Relaxed structures: InGa2Al3P6

In InGa2Al3P6, one Ga atom in 4 was replaced by Ni, Ge or Pb. All runs used one cell of 24 atoms, in which the atoms and the lattice relaxed.

InGa2Al3P6 (P-4m2), relaxed in r2SCAN+rVV10:
{"group": "P-4m2", "cell": {"a": 3.906, "c": 16.608}, "sites": [["Al", "1b", 0.5, 0.5, 0], ["Al", "2f", 0.5, 0.5, 0.3246], ["Ga", "2e", 0, 0, 0.1622], ["In", "1d", 0, 0, 0.5], ["P", "2g", 0, 0.5, 0.081], ["P", "2g", 0, 0.5, 0.4046], ["P", "2g", 0, 0.5, 0.7565]]}

InGa2Al3P6 (P-4m2), relaxed in HSE06:
{"group": "P-4m2", "cell": {"a": 3.916, "c": 16.647}, "sites": [["Al", "1b", 0.5, 0.5, 0], ["Al", "2f", 0.5, 0.5, 0.325], ["Ga", "2e", 0, 0, 0.1624], ["In", "1d", 0, 0, 0.5], ["P", "2g", 0, 0.5, 0.0809], ["P", "2g", 0, 0.5, 0.405], ["P", "2g", 0, 0.5, 0.756]]}

Ni substituting for Ga in InGa2Al3P6 (P-4m2), 1 in 4, relaxed in r2SCAN:
24
Lattice="-3.9331 3.9347 0 -3.9331 -3.9347 0 3.9331 0 16.1455" pbc="T T T"
P -5.92 0 1.203
P -1.947 0 1.203
Ga -3.933 0 2.532
Ga 0 0 2.564
P -3.933 -1.959 3.894
P -3.933 1.959 3.894
Al -1.967 -1.967 5.237
Al -1.967 1.967 5.237
P -5.914 0 6.561
P -1.952 0 6.561
In -3.933 0 8.116
In 0 0 8.167
P 0 -1.993 9.722
P 0 1.993 9.722
Al -1.967 -1.967 11.057
Al -1.967 1.967 11.057
P -1.889 0 12.397
P 1.889 0 12.397
Ga -3.933 0 13.527
Ni 0 0 13.531
P 0 -1.894 14.661
P 0 1.894 14.661
Al -1.967 -1.967 15.997
Al -1.967 1.967 15.997

Ni substituting for Ga in InGa2Al3P6 (P-4m2), 1 in 4, relaxed in PBEsol:
24
Lattice="-3.9211 3.9213 0 -3.9211 -3.9213 0 3.9211 0 16.126" pbc="T T T"
P -5.901 0 1.205
P -1.941 0 1.205
Ga -3.921 0 2.529
Ga 0 0 2.563
P -3.921 -1.952 3.89
P -3.921 1.952 3.89
Al -1.961 -1.961 5.233
Al -1.961 1.961 5.233
P -5.897 0 6.558
P -1.945 0 6.558
In -3.921 0 8.105
In 0 0 8.158
P 0 -1.986 9.704
P 0 1.986 9.704
Al -1.961 -1.961 11.041
Al -1.961 1.961 11.041
P -1.873 0 12.383
P 1.873 0 12.383
Ga -3.921 0 13.509
Ni 0 0 13.512
P 0 -1.874 14.639
P 0 1.874 14.639
Al -1.961 -1.961 15.978
Al -1.961 1.961 15.978

Ni substituting for Ga in InGa2Al3P6 (P-4m2), 1 in 4, relaxed in r2SCAN+rVV10:
24
Lattice="-3.9282 3.9282 0 -3.9282 -3.9282 0 3.9282 0 16.0931" pbc="T T T"
P -5.914 0 1.198
P -1.943 0 1.198
Ga -3.928 0 2.521
Ga 0 0 2.557
P -3.928 -1.954 3.881
P -3.928 1.954 3.881
Al -1.964 -1.964 5.22
Al -1.964 1.964 5.22
P -5.909 0 6.54
P -1.948 0 6.54
In -3.928 0 8.088
In 0 0 8.144
P 0 -1.991 9.692
P 0 1.991 9.692
Al -1.964 -1.964 11.022
Al -1.964 1.964 11.022
P -1.889 0 12.357
P 1.889 0 12.357
Ga -3.928 0 13.483
Ni 0 0 13.486
P 0 -1.891 14.613
P 0 1.891 14.613
Al -1.964 -1.964 15.943
Al -1.964 1.964 15.943

Ni substituting for Ga in InGa2Al3P6 (P-4m2), 1 in 4, relaxed in HSE06:
24
Lattice="-3.9363 3.9369 0 -3.9363 -3.9369 0 3.9363 0 16.136" pbc="T T T"
P -5.925 0 1.196
P -1.948 0 1.196
Ga -3.936 0 2.53
Ga 0 0 2.564
P -3.936 -1.96 3.898
P -3.936 1.96 3.898
Al -1.968 -1.968 5.239
Al -1.968 1.968 5.239
P -5.919 0 6.564
P -1.953 0 6.564
In -3.936 0 8.113
In 0 0 8.165
P 0 -1.994 9.715
P 0 1.994 9.715
Al -1.968 -1.968 11.049
Al -1.968 1.968 11.049
P -1.896 0 12.39
P 1.896 0 12.39
Ga -3.936 0 13.516
Ni 0 0 13.52
P 0 -1.899 14.645
P 0 1.899 14.645
Al -1.968 -1.968 15.983
Al -1.968 1.968 15.983

Ge substituting for Ga in InGa2Al3P6 (P-4m2), 1 in 4, relaxed in r2SCAN:
24
Lattice="-3.9357 3.9353 0 -3.9357 -3.9353 0 3.9357 0 16.5198" pbc="T T T"
P -5.903 0 1.324
P -1.968 0 1.324
Ga -3.936 0 2.678
Ga 0 0 2.673
P -3.936 -1.97 4.018
P -3.936 1.97 4.018
Al -1.968 -1.968 5.359
Al -1.968 1.968 5.359
P -5.902 0 6.684
P -1.97 0 6.684
In -3.936 0 8.264
In 0 0 8.26
P 0 -1.968 9.85
P 0 1.968 9.85
Al -1.968 -1.968 11.164
Al -1.968 1.968 11.164
P -1.994 0 12.506
P 1.994 0 12.506
Ga -3.936 0 13.842
Ge 0 0 13.843
P 0 -1.995 15.178
P 0 1.995 15.178
Al -1.968 -1.968 16.516
Al -1.968 1.968 16.516

Ge substituting for Ga in InGa2Al3P6 (P-4m2), 1 in 4, relaxed in PBEsol:
24
Lattice="-3.9275 3.9266 0 -3.9275 -3.9266 0 3.9275 0 16.4656" pbc="T T T"
P -5.891 0 1.324
P -1.963 0 1.324
Ga -3.927 0 2.671
Ga 0 0 2.665
P -3.927 -1.966 4.004
P -3.927 1.966 4.004
Al -1.964 -1.963 5.344
Al -1.964 1.963 5.344
P -5.889 0 6.667
P -1.966 0 6.667
In -3.927 0 8.236
In 0 0 8.232
P 0 -1.964 9.811
P 0 1.964 9.811
Al -1.964 -1.963 11.124
Al -1.964 1.963 11.124
P -1.989 0 12.465
P 1.989 0 12.465
Ga -3.927 0 13.795
Ge 0 0 13.796
P 0 -1.99 15.125
P 0 1.99 15.125
Al 1.964 -1.963 16.463
Al 1.964 1.963 16.463

Ge substituting for Ga in InGa2Al3P6 (P-4m2), 1 in 4, relaxed in r2SCAN+rVV10:
24
Lattice="-3.9277 3.9272 0 -3.9277 -3.9272 0 3.9277 0 16.4704" pbc="T T T"
P -5.892 0 1.32
P -1.964 0 1.32
Ga -3.928 0 2.668
Ga 0 0 2.664
P -3.928 -1.966 4.005
P -3.928 1.966 4.005
Al -1.964 -1.964 5.343
Al -1.964 1.964 5.343
P -5.89 0 6.665
P -1.965 0 6.665
In -3.928 0 8.239
In 0 0 8.237
P 0 -1.964 9.821
P 0 1.964 9.821
Al -1.964 -1.964 11.133
Al -1.964 1.964 11.133
P -1.988 0 12.472
P 1.988 0 12.472
Ga -3.928 0 13.801
Ge 0 0 13.802
P 0 -1.989 15.129
P 0 1.989 15.129
Al -1.964 -1.964 16.465
Al -1.964 1.964 16.465

Ge substituting for Ga in InGa2Al3P6 (P-4m2), 1 in 4, relaxed in HSE06:
24
Lattice="-3.9372 3.9368 0 -3.9372 -3.9368 0 3.9372 0 16.5126" pbc="T T T"
P -5.905 0 1.321
P -1.969 0 1.321
Ga -3.937 0 2.679
Ga 0 0 2.672
P -3.937 -1.971 4.023
P -3.937 1.971 4.023
Al -1.969 -1.968 5.363
Al -1.969 1.968 5.363
P -5.903 0 6.688
P -1.971 0 6.688
In -3.937 0 8.264
In 0 0 8.257
P 0 -1.968 9.841
P 0 1.968 9.841
Al -1.969 -1.968 11.157
Al -1.969 1.968 11.157
P -1.992 0 12.498
P 1.992 0 12.498
Ga -3.937 0 13.833
Ge 0 0 13.834
P 0 -1.993 15.168
P 0 1.993 15.168
Al -1.969 -1.968 16.505
Al -1.969 1.968 16.505

Pb substituting for Ga in InGa2Al3P6 (P-4m2), 1 in 4, relaxed in r2SCAN:
24
Lattice="-3.9501 3.9631 0 -3.9501 -3.9631 0 3.9501 0 16.8486" pbc="T T T"
Al -1.975 -1.982 0.122
Al -1.975 1.982 0.122
P -5.879 0 1.451
P -2.021 0 1.451
Ga -3.95 0 2.839
Ga 0 0 2.76
P -3.95 -2.002 4.137
P -3.95 2.002 4.137
Al -1.975 -1.982 5.473
Al -1.975 1.982 5.473
P -5.9 0 6.787
P -2 0 6.787
In 0 0 8.321
In -3.95 0 8.403
P 0 -1.943 9.937
P 0 1.943 9.937
Al -1.975 -1.982 11.251
Al -1.975 1.982 11.251
P -2.129 0 12.556
P 2.129 0 12.556
Ga -3.95 0 14.06
Pb 0 0 14.187
P 0 -2.238 15.67
P 0 2.238 15.67

Pb substituting for Ga in InGa2Al3P6 (P-4m2), 1 in 4, relaxed in PBEsol:
24
Lattice="-3.9379 3.951 0 -3.9379 -3.951 0 3.9379 0 16.7997" pbc="T T T"
Al -1.969 -1.976 0.12
Al -1.969 1.976 0.12
P -5.858 0 1.449
P -2.017 0 1.449
Ga 0 0 2.746
Ga -3.938 0 2.839
P -3.938 -2 4.123
P -3.938 2 4.123
Al -1.969 -1.976 5.459
Al -1.969 1.976 5.459
P -5.878 0 6.772
P -1.998 0 6.772
In 0 0 8.292
In -3.938 0 8.383
P 0 -1.936 9.903
P 0 1.936 9.903
Al -1.969 -1.976 11.216
Al -1.969 1.976 11.216
P -2.109 0 12.522
P 2.109 0 12.522
Ga -3.938 0 13.999
Pb 0 0 14.166
P 0 -2.247 15.622
P 0 2.247 15.622

Pb substituting for Ga in InGa2Al3P6 (P-4m2), 1 in 4, relaxed in r2SCAN+rVV10:
24
Lattice="-3.9395 3.9536 0 -3.9395 -3.9536 0 3.9395 0 16.8095" pbc="T T T"
Al -1.97 -1.977 0.121
Al -1.97 1.977 0.121
P -5.862 0 1.448
P -2.017 0 1.448
Ga -3.939 0 2.836
Ga 0 0 2.751
P -3.939 -1.999 4.126
P -3.939 1.999 4.126
Al -1.97 -1.977 5.46
Al -1.97 1.977 5.46
P -5.882 0 6.771
P -1.997 0 6.771
In 0 0 8.299
In -3.939 0 8.386
P 0 -1.937 9.913
P 0 1.937 9.913
Al -1.97 -1.977 11.225
Al -1.97 1.977 11.225
P -2.12 0 12.528
P 2.12 0 12.528
Ga -3.939 0 14.023
Pb 0 0 14.159
P 0 -2.237 15.632
P 0 2.237 15.632

Pb substituting for Ga in InGa2Al3P6 (P-4m2), 1 in 4, relaxed in HSE06:
24
Lattice="-3.9494 3.9625 0 -3.9494 -3.9625 0 3.9494 0 16.8461" pbc="T T T"
Al -1.975 -1.981 0.118
Al -1.975 1.981 0.118
P -5.878 0 1.448
P -2.021 0 1.448
Ga -3.949 0 2.841
Ga 0 0 2.759
P -3.949 -2.002 4.142
P -3.949 2.002 4.142
Al -1.975 -1.981 5.478
Al -1.975 1.981 5.478
P -5.899 0 6.793
P -1.999 0 6.793
In 0 0 8.322
In -3.949 0 8.404
P 0 -1.944 9.932
P 0 1.944 9.932
Al -1.975 -1.981 11.247
Al -1.975 1.981 11.247
P -2.12 0 12.554
P 2.12 0 12.554
Ga -3.949 0 14.052
Pb 0 0 14.185
P 0 -2.235 15.662
P 0 2.235 15.662
